Relaxed structures: Ca3Mg2Ag

In Ca3Mg2Ag, one Mg atom in 8 was replaced by Mn, Zn or In. All runs used one cell of 24 atoms, in which the atoms and the lattice relaxed.

Ca3Mg2Ag (P4/mmm), relaxed in r2SCAN:
{"group": "P4/mmm", "cell": {"a": 3.755, "c": 12.379}, "sites": [["Ag", "1d", 0.5, 0.5, 0.5], ["Ca", "1a", 0, 0, 0], ["Ca", "2g", 0, 0, 0.3544], ["Mg", "2h", 0.5, 0.5, 0.1757]]}

Ca3Mg2Ag (P4/mmm), relaxed in PBEsol:
{"group": "P4/mmm", "cell": {"a": 3.707, "c": 12.256}, "sites": [["Ag", "1d", 0.5, 0.5, 0.5], ["Ca", "1a", 0, 0, 0], ["Ca", "2g", 0, 0, 0.3552], ["Mg", "2h", 0.5, 0.5, 0.176]]}

Ca3Mg2Ag (P4/mmm), relaxed in r2SCAN+rVV10:
{"group": "P4/mmm", "cell": {"a": 3.737, "c": 12.35}, "sites": [["Ag", "1d", 0.5, 0.5, 0.5], ["Ca", "1a", 0, 0, 0], ["Ca", "2g", 0, 0, 0.3549], ["Mg", "2h", 0.5, 0.5, 0.1761]]}

Ca3Mg2Ag (P4/mmm), relaxed in HSE06:
{"group": "P4/mmm", "cell": {"a": 3.796, "c": 12.446}, "sites": [["Ag", "1d", 0.5, 0.5, 0.5], ["Ca", "1a", 0, 0, 0], ["Ca", "2g", 0, 0, 0.3519], ["Mg", "2h", 0.5, 0.5, 0.1742]]}

Mn substituting for Mg in Ca3Mg2Ag (P4/mmm), 1 in 8, spin-polarized, relaxed in r2SCAN:
{"group": "I4mm", "cell": {"a": 7.555, "c": 24.139}, "sites": [["Ag", "2a", 0, 0, 0.5006], ["Ag", "2a", 0, 0, 0.9963], ["Ag", "4b", 0, 0.5, 0.4989], ["Ca", "8c", 0.2457, 0.2457, 0.4245], ["Ca", "8c", 0.247, 0.247, 0.2526], ["Ca", "8c", 0.2492, 0.2492, 0.0729], ["Mg", "2a", 0, 0, 0.1641], ["Mg", "2a", 0, 0, 0.6636], ["Mg", "2a", 0, 0, 0.8386], ["Mg", "4b", 0, 0.5, 0.1635], ["Mg", "4b", 0, 0.5, 0.3377], ["Mn", "2a", 0, 0, 0.3367]]}

Mn substituting for Mg in Ca3Mg2Ag (P4/mmm), 1 in 8, spin-polarized, relaxed in PBEsol:
{"group": "I4mm", "cell": {"a": 7.436, "c": 23.9}, "sites": [["Ag", "2a", 0, 0, 0.5004], ["Ag", "2a", 0, 0, 0.9955], ["Ag", "4b", 0, 0.5, 0.4981], ["Ca", "8c", 0.2444, 0.2444, 0.4242], ["Ca", "8c", 0.2453, 0.2453, 0.2537], ["Ca", "8c", 0.2492, 0.2492, 0.0721], ["Mg", "2a", 0, 0, 0.1635], ["Mg", "2a", 0, 0, 0.6642], ["Mg", "2a", 0, 0, 0.839], ["Mg", "4b", 0, 0.5, 0.1638], ["Mg", "4b", 0, 0.5, 0.3382], ["Mn", "2a", 0, 0, 0.3372]]}

Mn substituting for Mg in Ca3Mg2Ag (P4/mmm), 1 in 8, spin-polarized, relaxed in r2SCAN+rVV10:
{"group": "I4mm", "cell": {"a": 7.497, "c": 24.215}, "sites": [["Ag", "2a", 0, 0, 0.5003], ["Ag", "2a", 0, 0, 0.9964], ["Ag", "4b", 0, 0.5, 0.4988], ["Ca", "8c", 0.2459, 0.2459, 0.4249], ["Ca", "8c", 0.2468, 0.2468, 0.2527], ["Ca", "8c", 0.2493, 0.2493, 0.0724], ["Mg", "2a", 0, 0, 0.1636], ["Mg", "2a", 0, 0, 0.6634], ["Mg", "2a", 0, 0, 0.8388], ["Mg", "4b", 0, 0.5, 0.1633], ["Mg", "4b", 0, 0.5, 0.338], ["Mn", "2a", 0, 0, 0.3373]]}

Mn substituting for Mg in Ca3Mg2Ag (P4/mmm), 1 in 8, spin-polarized, relaxed in HSE06:
{"group": "I4mm", "cell": {"a": 7.666, "c": 24.191}, "sites": [["Ag", "2a", 0, 0, 0.5001], ["Ag", "2a", 0, 0, 0.9974], ["Ag", "4b", 0, 0.5, 0.4995], ["Ca", "8c", 0.2473, 0.2473, 0.4236], ["Ca", "8c", 0.2478, 0.2478, 0.2519], ["Ca", "8c", 0.2496, 0.2496, 0.0745], ["Mg", "2a", 0, 0, 0.1648], ["Mg", "2a", 0, 0, 0.6642], ["Mg", "2a", 0, 0, 0.8372], ["Mg", "4b", 0, 0.5, 0.1639], ["Mg", "4b", 0, 0.5, 0.3367], ["Mn", "2a", 0, 0, 0.336]]}

Zn substituting for Mg in Ca3Mg2Ag (P4/mmm), 1 in 8, relaxed in r2SCAN:
{"group": "I4mm", "cell": {"a": 7.542, "c": 24.004}, "sites": [["Ag", "2a", 0, 0, 0.5025], ["Ag", "2a", 0, 0, 0.9956], ["Ag", "4b", 0, 0.5, 0.497], ["Ca", "8c", 0.2433, 0.2433, 0.423], ["Ca", "8c", 0.2439, 0.2439, 0.2544], ["Ca", "8c", 0.2491, 0.2491, 0.0727], ["Mg", "2a", 0, 0, 0.1623], ["Mg", "2a", 0, 0, 0.6651], ["Mg", "2a", 0, 0, 0.8385], ["Mg", "4b", 0, 0.5, 0.1646], ["Mg", "4b", 0, 0.5, 0.338], ["Zn", "2a", 0, 0, 0.3363]]}

Zn substituting for Mg in Ca3Mg2Ag (P4/mmm), 1 in 8, relaxed in PBEsol:
{"group": "I4mm", "cell": {"a": 7.426, "c": 23.887}, "sites": [["Ag", "2a", 0, 0, 0.502], ["Ag", "2a", 0, 0, 0.9955], ["Ag", "4b", 0, 0.5, 0.4971], ["Ca", "8c", 0.2435, 0.2435, 0.4235], ["Ca", "8c", 0.2442, 0.2442, 0.2544], ["Ca", "8c", 0.249, 0.249, 0.0721], ["Mg", "2a", 0, 0, 0.1623], ["Mg", "2a", 0, 0, 0.6647], ["Mg", "2a", 0, 0, 0.8389], ["Mg", "4b", 0, 0.5, 0.1643], ["Mg", "4b", 0, 0.5, 0.3383], ["Zn", "2a", 0, 0, 0.3365]]}

Zn substituting for Mg in Ca3Mg2Ag (P4/mmm), 1 in 8, relaxed in r2SCAN+rVV10:
{"group": "I4mm", "cell": {"a": 7.503, "c": 23.944}, "sites": [["Ag", "2a", 0, 0, 0.5023], ["Ag", "2a", 0, 0, 0.9954], ["Ag", "4b", 0, 0.5, 0.497], ["Ca", "8c", 0.2433, 0.2433, 0.4232], ["Ca", "8c", 0.244, 0.244, 0.2545], ["Ca", "8c", 0.249, 0.249, 0.0724], ["Mg", "2a", 0, 0, 0.1622], ["Mg", "2a", 0, 0, 0.6649], ["Mg", "2a", 0, 0, 0.8388], ["Mg", "4b", 0, 0.5, 0.1644], ["Mg", "4b", 0, 0.5, 0.3383], ["Zn", "2a", 0, 0, 0.3365]]}

Zn substituting for Mg in Ca3Mg2Ag (P4/mmm), 1 in 8, relaxed in HSE06:
{"group": "I4mm", "cell": {"a": 7.605, "c": 24.344}, "sites": [["Ag", "2a", 0, 0, 0.5017], ["Ag", "2a", 0, 0, 0.9968], ["Ag", "4b", 0, 0.5, 0.4973], ["Ca", "8c", 0.2447, 0.2447, 0.4223], ["Ca", "8c", 0.2448, 0.2448, 0.2539], ["Ca", "8c", 0.2496, 0.2496, 0.0739], ["Mg", "2a", 0, 0, 0.1627], ["Mg", "2a", 0, 0, 0.6656], ["Mg", "2a", 0, 0, 0.8373], ["Mg", "4b", 0, 0.5, 0.1651], ["Mg", "4b", 0, 0.5, 0.3372], ["Zn", "2a", 0, 0, 0.3362]]}

In substituting for Mg in Ca3Mg2Ag (P4/mmm), 1 in 8, relaxed in r2SCAN:
{"group": "I4mm", "cell": {"a": 7.512, "c": 24.43}, "sites": [["Ag", "2a", 0, 0, 0.5026], ["Ag", "2a", 0, 0, 0.9977], ["Ag", "4b", 0, 0.5, 0.4986], ["Ca", "8c", 0.2464, 0.2464, 0.425], ["Ca", "8c", 0.2474, 0.2474, 0.2522], ["Ca", "8c", 0.2494, 0.2494, 0.0729], ["In", "2a", 0, 0, 0.3365], ["Mg", "2a", 0, 0, 0.1616], ["Mg", "2a", 0, 0, 0.6637], ["Mg", "2a", 0, 0, 0.8384], ["Mg", "4b", 0, 0.5, 0.1635], ["Mg", "4b", 0, 0.5, 0.3375]]}

In substituting for Mg in Ca3Mg2Ag (P4/mmm), 1 in 8, relaxed in PBEsol:
{"group": "I4mm", "cell": {"a": 7.418, "c": 24.177}, "sites": [["Ag", "2a", 0, 0, 0.5021], ["Ag", "2a", 0, 0, 0.9975], ["Ag", "4b", 0, 0.5, 0.4987], ["Ca", "8c", 0.2463, 0.2463, 0.4254], ["Ca", "8c", 0.2474, 0.2474, 0.2523], ["Ca", "8c", 0.2492, 0.2492, 0.0724], ["In", "2a", 0, 0, 0.3367], ["Mg", "2a", 0, 0, 0.1618], ["Mg", "2a", 0, 0, 0.6633], ["Mg", "2a", 0, 0, 0.8388], ["Mg", "4b", 0, 0.5, 0.1633], ["Mg", "4b", 0, 0.5, 0.3378]]}

In substituting for Mg in Ca3Mg2Ag (P4/mmm), 1 in 8, relaxed in r2SCAN+rVV10:
{"group": "I4mm", "cell": {"a": 7.473, "c": 24.368}, "sites": [["Ag", "2a", 0, 0, 0.5023], ["Ag", "2a", 0, 0, 0.9976], ["Ag", "4b", 0, 0.5, 0.4985], ["Ca", "8c", 0.2464, 0.2464, 0.4252], ["Ca", "8c", 0.2474, 0.2474, 0.2523], ["Ca", "8c", 0.2493, 0.2493, 0.0726], ["In", "2a", 0, 0, 0.3368], ["Mg", "2a", 0, 0, 0.1615], ["Mg", "2a", 0, 0, 0.6635], ["Mg", "2a", 0, 0, 0.8387], ["Mg", "4b", 0, 0.5, 0.1634], ["Mg", "4b", 0, 0.5, 0.3378]]}

In substituting for Mg in Ca3Mg2Ag (P4/mmm), 1 in 8, relaxed in HSE06:
{"group": "I4mm", "cell": {"a": 7.593, "c": 24.558}, "sites": [["Ag", "2a", 0, 0, 0.5022], ["Ag", "2a", 0, 0, 0.9979], ["Ag", "4b", 0, 0.5, 0.4988], ["Ca", "8c", 0.2468, 0.2468, 0.4237], ["Ca", "8c", 0.2476, 0.2476, 0.2521], ["Ca", "8c", 0.2497, 0.2497, 0.0743], ["In", "2a", 0, 0, 0.336], ["Mg", "2a", 0, 0, 0.1623], ["Mg", "2a", 0, 0, 0.6646], ["Mg", "2a", 0, 0, 0.8375], ["Mg", "4b", 0, 0.5, 0.1642], ["Mg", "4b", 0, 0.5, 0.3366]]}
